Tl2Ga2SeTe2S (Pm)

Tl2Ga2SeTe2S was derived from In2Ga2SeTe3 (Fmm2; itself made from InGaTe2 by substitution) by replacing In by Tl, then rearranging the Se and Te atoms into a pattern of space group Pma2, then replacing 33.3% of the Te by S in an ordered pattern.

PBEsol: plane-wave DFT (GPAW), gave the structure
HSE06: hybrid DFT (VASP), at the PBEsol geometry
PET-OMAD-S: machine-learned potential, relaxed for itself

Computing times, on virtual CPUs of a shared server
Method | k-points | One run
PBEsol (GPAW) | 4×3×4 | 2.7 min on 6 CPUs
HSE06 (VASP) | 2×2×2 | not given
PET-OMAD-S | n/a | under 1 s on 1 CPU
One run is the wall time to compute the 16-atom cell from scratch, at fixed geometry with those k-points, plus any analysis of its bands, orbitals and charges, which differs between methods.

A machine-learned potential finds that this structure, once disturbed, distorts and gains at least 7 meV per atom. Spin-orbit coupling is left out of the properties listed below, though the crystal holds Te and Tl. The formation energy's elemental references include the S8 molecule.

data_Tl2Ga2SeTe2S
_symmetry_space_group_name_H-M 'Pm'
_symmetry_Int_Tables_number 6
_cell_length_a 8.109
_cell_length_b 6.52
_cell_length_c 8.17
_cell_angle_alpha 90
_cell_angle_beta 91.28
_cell_angle_gamma 90
loop_
_atom_site_label
_atom_site_fract_x
_atom_site_fract_y
_atom_site_fract_z
Ga1 0.999 0.2396 0.0034
Ga2 0.5062 0.2596 0.5033
Se1 0.3396 0.5 0.6646
Te1 0.8143 0 0.1852
Tl1 0.4923 0.2464 0.9855
Tl2 0.0003 0.2498 0.511
S1 0.6569 0.5 0.3588
S2 0.1437 0 0.8519
Te2 0.1795 0.5 0.1788
Se2 0.6623 0 0.6634
Te3 0.8208 0.5 0.826
Te4 0.3258 0 0.3264

At 0 K, PET-OMAD-S finds a vibration that is very soft or unstable.

Method | Band gap (eV) | Formation energy (eV/atom) | Volume per atom (Å³)
PBEsol | 0.23 | −0.430 | 26.99
HSE06 | 0.79 | n/a | n/a
PET-OMAD-S | n/a | −0.432 | 27.13

The PBEsol gap is so narrow that the bands may be crossed or inverted. Local-orbital PBEsol in the program CP2K has no result, as it failed a test of convergence.